Relaxed structures: InGaN2

One point defect at a time was put into InGaN2: N-on-Ga antisite; In vacancy; Ga interstitial. The perfect cell has 32 atoms. Its lattice was held, and the atoms relaxed.

A neutral N-on-Ga antisite in InGaN2 (P-4m2), 32-atom cell, relaxed in PBEsol (VASP):
32
Lattice="6.6731 0 4.7837 0 6.6731 4.7837 -6.6731 0 4.7837" pbc="T T T"
In -1.679 1.632 2.376
N -4.767 0 3.624
N -1.61 0 3.728
N 1.653 0 3.669
N 1.684 3.296 3.735
N -1.685 3.329 3.754
N 6.278 0 4.542
Ga -3.285 0 4.762
Ga 0.003 0 4.767
Ga 0.021 3.285 4.777
Ga 3.32 3.32 4.769
Ga 3.02 0 4.969
N 0.046 1.604 5.836
N -3.31 1.664 5.838
N 3.322 1.665 5.818
N -0.042 4.741 5.945
In -5.032 1.667 7.104
In -1.626 1.86 7.065
In 1.641 5.006 7.104
In 1.655 1.68 7.249
In -5.018 4.993 7.249
In -1.679 5.041 7.16
N -1.685 3.344 8.537
N 1.684 3.377 8.519
N -1.31 0 8.596
Ga 0.021 3.388 9.561
Ga 3.32 3.353 9.553
N -3.31 5.008 10.621
N 3.322 5.007 10.602
N 0.046 5.069 10.62
N -0.042 1.932 10.729
In -1.626 4.813 11.849

A neutral In vacancy in InGaN2 (P-4m2), 32-atom cell, spin-polarized, relaxed in PBEsol (VASP):
{"group": "I-42m", "cell": {"a": 9.437, "c": 9.567}, "sites": [["Ga", "16j", 0.0032, 0.2494, 0.2539], ["In", "2b", 0, 0, 0.5], ["In", "4c", 0, 0.5, 0], ["In", "8i", 0.2408, 0.2408, 0.002], ["N", "8i", 0.1285, 0.1285, 0.846], ["N", "8i", 0.1291, 0.1291, 0.3661], ["N", "16j", 0.1237, 0.3742, 0.1402]]}

A neutral Ga interstitial in InGaN2 (P-4m2), 32-atom cell, relaxed in PBEsol (VASP):
33
Lattice="6.6731 0 4.7837 0 6.6731 4.7837 -6.6731 0 4.7837" pbc="T T T"
In 1.739 1.581 2.513
In -1.491 1.777 2.536
N -1.784 0.011 3.67
N 1.705 3.265 3.842
N -1.705 3.408 3.842
Ga -3.337 0 4.784
Ga -6.44 0.079 4.793
Ga 4.123 0.787 4.784
Ga -3.416 3.103 4.775
Ga 0 3.337 4.784
N 0.071 1.632 5.726
N -0.071 5.042 5.725
N -3.326 1.552 5.897
N 3.564 2.114 6.002
N -3.564 4.559 6.002
In -1.56 1.846 7.031
In 1.56 4.827 7.031
In 1.755 1.597 7.055
In -1.755 5.076 7.055
In -5.182 4.896 7.32
In 4.934 5.092 7.297
N -1.223 0.228 8.349
N 1.223 6.445 8.349
N 1.635 3.242 8.467
N -1.634 3.431 8.467
N -4.889 6.662 8.454
Ga 0 3.337 9.567
Ga -3.257 3.57 9.558
Ga 2.549 5.885 9.567
Ga -0.233 6.594 9.577
N 0.095 1.702 10.668
N -0.095 4.971 10.668
N -3.347 5.121 10.681
